LiCuH2 (P4/mmm)

This crystal was built from LiAgF2 (P4/mmm; itself made from LiF by substitution) by replacing Ag by Cu, then replacing F by H.

Method
The geometry is from PBE (ABINIT, 40 Ha cutoff) under symmetry constraints. Values from the machine-learned potential PET-MAD-S 1.6 and PBEsol+D3(BJ) (GPAW) follow a separate relaxation.

Computing times, on virtual CPUs of a shared server
Method | k-points | One run
PBE (ABINIT) | 11×11×9 | 2 min on 2 CPUs
PBEsol+D3(BJ) (GPAW) | 11×11×9 | not given
r2SCAN+rVV10 (VASP) | 11×11×9 | not given
PET-MAD-S 1.6 | n/a | under 1 s on 1 CPU
One run is the wall time to compute the 4-atom cell from scratch, at fixed geometry with those k-points, plus any analysis of its bands, orbitals and charges, which differs between methods.

A machine-learned potential finds that this structure, once disturbed, distorts and gains at least 29 meV per atom. The density of states is a broadened average over interpolated bands, and can be 20% or more from the value at the Fermi level itself.

Properties
Property | PBE | PET-MAD-S 1.6 | PBEsol+D3(BJ)
Formation energy (eV/atom) | −0.088 | −0.134 | −0.181
Volume per atom (Å³) | 7.35 | 7.14 | 6.68
Bulk modulus (GPa) | n/a | 81 | n/a
Density of states at E_F (states/eV per atom) | 0.06 | n/a | 0.07
Highest phonon at Γ (cm⁻¹) | n/a | 1109 | n/a

It has no band gap in PBE, and the states at the Fermi level are mainly Cu s, Cu d and Cu p.

Stability
At 0 K, PBE in the program Quantum ESPRESSO finds it unstable, with imaginary vibration at the zone centre (down to 383i cm⁻¹).

Structure
{"space_group": "P4/mmm (No. 123)", "abc_angstrom": [2.707, 2.707, 4.012], "angles": [90, 90, 90], "sites": [["Li", "1d", 0.5, 0.5, 0.5], ["H", "1b", 0, 0, 0.5], ["H", "1c", 0.5, 0.5, 0], ["Cu", "1a", 0, 0, 0]]}